Relaxed structures: Si5GeN8

In Si5GeN8, every N atom was replaced by P, As or Sb. Each began in the structure of Si5GeN8, and the atoms and the lattice relaxed within its symmetry.

Si5GeP8 (Pm), unstable to distortion according to a learned potential, relaxed in PBEsol:
{"group": "Pm", "cell": {"a": 9.467, "b": 3.557, "c": 9.472, "beta": 119.47}, "sites": [["Ge", "1b", 0.7551, 0.5, 0.1455], ["P", "1a", 0.2371, 0, 0.2236], ["P", "1a", 0.3382, 0, 0.6759], ["P", "1a", 0.7962, 0, 0.0111], ["P", "1a", 0.9716, 0, 0.7528], ["P", "1b", 0.008, 0.5, 0.3984], ["P", "1b", 0.3743, 0.5, 0.9984], ["P", "1b", 0.6094, 0.5, 0.608], ["P", "1b", 0.6607, 0.5, 0.3297], ["Si", "1a", 0.1623, 0, 0.4154], ["Si", "1a", 0.2414, 0, 0.8459], ["Si", "1a", 0.5984, 0, 0.7498], ["Si", "1b", 0.3983, 0.5, 0.2555], ["Si", "1b", 0.849, 0.5, 0.59]]}

Si5GeSb8 (Pm), unstable to distortion according to a learned potential, relaxed in PBEsol:
{"group": "Pm", "cell": {"a": 10.799, "b": 4.323, "c": 10.825, "beta": 119.1}, "sites": [["Ge", "1a", 0.8271, 0, 0.2009], ["Sb", "1a", 0.0494, 0, 0.6439], ["Sb", "1a", 0.3589, 0, 0.4113], ["Sb", "1a", 0.5859, 0, 0.9431], ["Sb", "1a", 0.6676, 0, 0.3293], ["Sb", "1b", 0.3341, 0.5, 0.6711], ["Sb", "1b", 0.4055, 0.5, 0.0503], ["Sb", "1b", 0.6388, 0.5, 0.5873], ["Sb", "1b", 0.9539, 0.5, 0.367], ["Si", "1a", 0.3924, 0, 0.1853], ["Si", "1a", 0.7877, 0, 0.6039], ["Si", "1b", 0.1791, 0.5, 0.7947], ["Si", "1b", 0.2105, 0.5, 0.3966], ["Si", "1b", 0.6091, 0.5, 0.8153]]}
